Relaxed structures: HgZn2Te3

In HgZn2Te3, every Hg atom was replaced by Be, Mg or Pb. Each began in the structure of HgZn2Te3, and the atoms and the lattice relaxed within its symmetry.

HgZn2Te3 (Imm2), relaxed in optB88-vdW (VASP):
{"group": "Imm2", "cell": {"a": 4.457, "b": 13.382, "c": 6.338}, "sites": [["Hg", "2b", 0, 0.5, 0.5042], ["Te", "2a", 0, 0, 0.7216], ["Te", "4d", 0, 0.3246, 0.7631], ["Zn", "4d", 0, 0.169, 0.4989]]}

HgZn2Te3 (Imm2), relaxed in GAM (VASP):
{"group": "Imm2", "cell": {"a": 4.57, "b": 13.703, "c": 6.488}, "sites": [["Hg", "2b", 0, 0.5, 0.498], ["Te", "2a", 0, 0, 0.2782], ["Te", "4d", 0, 0.325, 0.237], ["Zn", "4d", 0, 0.1693, 0.5]]}

BeZn2Te3 (Imm2), relaxed in optB88-vdW (VASP):
{"group": "Imm2", "cell": {"a": 4.234, "b": 12.702, "c": 6.018}, "sites": [["Be", "2b", 0, 0.5, 0.4992], ["Te", "2a", 0, 0, 0.2226], ["Te", "4d", 0, 0.342, 0.2648], ["Zn", "4d", 0, 0.1638, 0.4993]]}

BeZn2Te3 (Imm2), relaxed in GAM (VASP):
{"group": "Imm2", "cell": {"a": 4.318, "b": 12.948, "c": 6.133}, "sites": [["Be", "2b", 0, 0.5, 0.4979], ["Te", "2a", 0, 0, 0.2205], ["Te", "4d", 0, 0.3426, 0.2655], ["Zn", "4d", 0, 0.1635, 0.5003]]}

MgZn2Te3 (Imm2), relaxed in optB88-vdW (VASP):
{"group": "Imm2", "cell": {"a": 4.424, "b": 13.306, "c": 6.285}, "sites": [["Mg", "2b", 0, 0.5, 0.4999], ["Te", "2a", 0, 0, 0.7327], ["Te", "4d", 0, 0.3284, 0.7582], ["Zn", "4d", 0, 0.1687, 0.5005]]}

MgZn2Te3 (Imm2), relaxed in GAM (VASP):
{"group": "Imm2", "cell": {"a": 4.522, "b": 13.577, "c": 6.408}, "sites": [["Mg", "2b", 0, 0.5, 0.5014], ["Te", "2a", 0, 0, 0.2644], ["Te", "4d", 0, 0.3293, 0.2432], ["Zn", "4d", 0, 0.1687, 0.4989]]}

PbZn2Te3 (Imm2), relaxed in PBEsol (our DFT code):
{"group": "Imm2", "cell": {"a": 4.371, "b": 13.937, "c": 6.495}, "sites": [["Pb", "2b", 0, 0.5, 0.5074], ["Te", "2a", 0, 0, 0.6778], ["Te", "4d", 0, 0.3101, 0.7797], ["Zn", "4d", 0, 0.1734, 0.5027]]}

PbZn2Te3 (Imm2), relaxed in r2SCAN (our DFT code):
{"group": "Imm2", "cell": {"a": 4.408, "b": 14.087, "c": 6.547}, "sites": [["Pb", "2b", 0, 0.5, 0.4933], ["Te", "2a", 0, 0, 0.3226], ["Te", "4d", 0, 0.3097, 0.2198], ["Zn", "4d", 0, 0.1737, 0.4972]]}

PbZn2Te3 (Imm2), relaxed in optB88-vdW (VASP):
{"group": "Imm2", "cell": {"a": 4.442, "b": 14.168, "c": 6.588}, "sites": [["Pb", "2b", 0, 0.5, 0.4921], ["Te", "2a", 0, 0, 0.3208], ["Te", "4d", 0, 0.3108, 0.2213], ["Zn", "4d", 0, 0.1735, 0.4972]]}

PbZn2Te3 (Imm2), relaxed in GAM (VASP):
{"group": "Imm2", "cell": {"a": 4.573, "b": 14.522, "c": 6.735}, "sites": [["Pb", "2b", 0, 0.5, 0.4976], ["Te", "2a", 0, 0, 0.3173], ["Te", "4d", 0, 0.3123, 0.2212], ["Zn", "4d", 0, 0.1753, 0.4964]]}

PbZn2Te3 (Imm2), relaxed in LDA (CP2K):
{"group": "Imm2", "cell": {"a": 4.327, "b": 13.866, "c": 6.413}, "sites": [["Pb", "2b", 0, 0.5, 0.4916], ["Te", "2a", 0, 0, 0.3191], ["Te", "4d", 0, 0.3107, 0.2223], ["Zn", "4d", 0, 0.1728, 0.4974]]}

PbZn2Te3 (Imm2), held on the lattice of HgZn2Te3, relaxed in HSE06 (our DFT code):
{"group": "Imm2", "cell": {"a": 4.435, "b": 13.305, "c": 6.294}, "sites": [["Pb", "2b", 0, 0.5, 0.4925], ["Te", "2a", 0, 0, 0.3182], ["Te", "4d", 0, 0.3089, 0.2147], ["Zn", "4d", 0, 0.1732, 0.505]]}

PbZn2Te3 (Imm2), held on the lattice of HgZn2Te3, relaxed in PBEsol (our DFT code):
{"group": "Imm2", "cell": {"a": 4.384, "b": 13.151, "c": 6.222}, "sites": [["Pb", "2b", 0, 0.5, 0.4899], ["Te", "2a", 0, 0, 0.3194], ["Te", "4d", 0, 0.3076, 0.2139], ["Zn", "4d", 0, 0.1728, 0.5064]]}

PbZn2Te3 (Imm2), held on the lattice of HgZn2Te3, relaxed in r2SCAN (our DFT code):
{"group": "Imm2", "cell": {"a": 4.417, "b": 13.264, "c": 6.28}, "sites": [["Pb", "2b", 0, 0.5, 0.4914], ["Te", "2a", 0, 0, 0.3207], ["Te", "4d", 0, 0.3078, 0.2136], ["Zn", "4d", 0, 0.1733, 0.5053]]}

PbZn2Te3 (Imm2), held on the lattice of HgZn2Te3, relaxed in optB88-vdW (VASP):
{"group": "Imm2", "cell": {"a": 4.456, "b": 13.382, "c": 6.338}, "sites": [["Pb", "2b", 0, 0.5, 0.5089], ["Te", "2a", 0, 0, 0.6809], ["Te", "4d", 0, 0.3086, 0.7854], ["Zn", "4d", 0, 0.1733, 0.4948]]}

PbZn2Te3 (Imm2), held on the lattice of HgZn2Te3, relaxed in GAM (VASP):
{"group": "Imm2", "cell": {"a": 4.57, "b": 13.704, "c": 6.488}, "sites": [["Pb", "2b", 0, 0.5, 0.503], ["Te", "2a", 0, 0, 0.6818], ["Te", "4d", 0, 0.3112, 0.7841], ["Zn", "4d", 0, 0.1744, 0.4985]]}
